Relaxed structures: Nb3Sb

In Nb3Sb, a fraction x of the Nb atoms was replaced by Ta. Every composition used one cell of 8 atoms with 6 of these sites, and the atoms and the lattice relaxed.

TaNb2Sb (Ama2), relaxed in PBE (VASP):
{"group": "Ama2", "cell": {"a": 5.284, "b": 7.493, "c": 7.493}, "sites": [["Nb", "4a", 0, 0, 0.4986], ["Nb", "4b", 0.25, 0.3744, 0.3757], ["Sb", "4b", 0.25, 0.2486, 0.7501], ["Ta", "4b", 0.25, 0.1239, 0.1255]]}

TaNb2Sb (Ama2), relaxed in LAK (VASP):
{"group": "Ama2", "cell": {"a": 5.358, "b": 7.584, "c": 7.586}, "sites": [["Nb", "4a", 0, 0, 0.4984], ["Nb", "4b", 0.25, 0.3743, 0.376], ["Sb", "4b", 0.25, 0.2494, 0.7501], ["Ta", "4b", 0.25, 0.1239, 0.1255]]}

Ta2NbSb (Ama2), relaxed in PBE (VASP):
{"group": "Ama2", "cell": {"a": 5.304, "b": 7.484, "c": 7.484}, "sites": [["Nb", "4b", 0.25, 0.1256, 0.3756], ["Sb", "4b", 0.25, 0.2515, 0.7499], ["Ta", "4a", 0, 0, 0.9985], ["Ta", "4b", 0.25, 0.3755, 0.126]]}

Ta2NbSb (Ama2), relaxed in LAK (VASP):
{"group": "Ama2", "cell": {"a": 5.352, "b": 7.56, "c": 7.563}, "sites": [["Nb", "4b", 0.25, 0.1259, 0.3757], ["Sb", "4b", 0.25, 0.2506, 0.7499], ["Ta", "4a", 0, 0, 0.9984], ["Ta", "4b", 0.25, 0.3754, 0.126]]}

Ta5NbSb2 (P-4m2), relaxed in PBE (VASP):
{"group": "P-4m2", "cell": {"a": 5.302, "c": 5.288}, "sites": [["Nb", "1c", 0.5, 0.5, 0.5], ["Sb", "2g", 0, 0.5, 0.2517], ["Ta", "1b", 0.5, 0.5, 0], ["Ta", "4j", 0, 0.2497, 0.7516]]}

Ta5NbSb2 (P-4m2), relaxed in LAK (VASP):
{"group": "P-4m2", "cell": {"a": 5.344, "c": 5.339}, "sites": [["Nb", "1c", 0.5, 0.5, 0.5], ["Sb", "2g", 0, 0.5, 0.2506], ["Ta", "1b", 0.5, 0.5, 0], ["Ta", "4j", 0, 0.2496, 0.7515]]}

Ta3Sb (Pm-3n), relaxed in LAK (VASP):
{"group": "Pm-3n", "cell": {"a": 5.336}, "sites": [["Sb", "2a", 0, 0, 0], ["Ta", "6c", 0, 0.5, 0.25]]}
